Crystal record: SrCr2Nb2O9 (Cmc21)

The starting structure is that of SrBi2Ta2O9 (Cmc21), with Bi replaced by Cr, and Ta replaced by Nb.

Method
VASP relaxed the atoms and the lattice in PBE+U, with PBE PAW potentials (O, Cr_pv, Sr_sv, Nb_pv), a 520 eV cutoff, Gaussian smearing of 0.05 eV, U = 3.7 eV on Cr d and 4×4×4 k-points along the computed cell's own vectors. r2SCAN was run once at that geometry, with no U, from the same starting spins. Its potential for Cr has the 3p shell in the core. The spins are collinear and spin–orbit coupling is left out, so no moment has an orbital part. An atom's moment is the part within a sphere round it, so the atoms' moments needn't add up to the cell's. In a test, such moments on V to Ni lay typically 0.2 to 0.4 μB from measured ordered moments. In a test, a search of spin orders like the one below ended with antiparallel spins for three in four known antiferromagnets, and with parallel ones for seven in eight ferromagnets.

Computing times, on virtual CPUs of a shared server
Method | k-points | Work | Runs | Total CPU time
PBE+U (VASP) | 4×4×4 | 1 cell of 28 atoms, relaxed | 5 | 8.2 h
r2SCAN (VASP) | 4×4×4 | 1 cell of 28 atoms, fixed geometry | 1 | 4.6 h
A total includes any relaxation, mostly from another method's geometry, and further runs for band edges, spin states, other properties or references, whose cells and meshes can differ.

The atoms moved far, or the cell changed much in shape, as it relaxed. So its bonds may not be those of the starting structure. The PBE+U formation energy is against the pure elements, each relaxed by the same method but with no U on Cr. It includes the fitted corrections of Wang et al. (2021) that the Materials Project uses: −0.687 eV for each O and −1.999 eV for each Cr. In a test on known compounds, such values lay typically 0.05 eV per atom from measured enthalpies, and over 0.18 in one case of ten. It doesn't show whether the crystal is stable against other compounds.

Structure
The crystal is orthorhombic, Cmc21 (No. 36), with a = 24.197 Å, b = 5.609 Å, c = 5.551 Å. These and the sites are of the conventional cell, and the computed one has 28 atoms.

Element | Site | Position | Spin moment in PBE+U (μB) | Spin moment in r2SCAN (μB)
O | 8b | 0.0926, 0.4767, 0.3288 | 0.00 | 0.00
O | 8b | 0.0664, 0.0174, 0.7933 | 0.00 | 0.00
O | 8b | 0.2569, 0.3452, 0.1795 | −0.08 | −0.04
O | 4a | 0, 0.3092, 0.0625 | 0.00 | 0.00
O | 8b | 0.1617, 0.1193, 0.0592 | −0.03 | −0.01
Cr | 8b | 0.2119, 0.1056, 0.3543 | 2.98 | 2.91
Sr | 4a | 0, 0.7488, 0.0313 | 0.00 | 0.00
Nb | 8b | 0.0876, 0.2468, 0.0365 | 0.02 | 0.03

Results
Property | Method and value
Net spin moment of the 28-atom cell | PBE+U gives 12.00 μB, r2SCAN gives 12.00 μB
Formation energy | PBE+U gives −2.789 eV/atom
Volume | PBE+U gives 13.45 Å³ per atom

In PBE+U the state given has parallel spins, and a gap at the computed k-points. Its spins started with sizes of 4 μB on Cr and 0.6 μB on Nb. The crystal was first relaxed from a start with parallel spins, and two other patterns of signs were then tried at that geometry. The first state is the one given. The nearest other had antiparallel spins that cancel, and lay 15 meV per atom of Cr above it. An order that wasn't tried may lie lower. The relaxation kept the symmetry of the atoms and their starting spins. Any distortions of under 0.02 Å were then averaged out.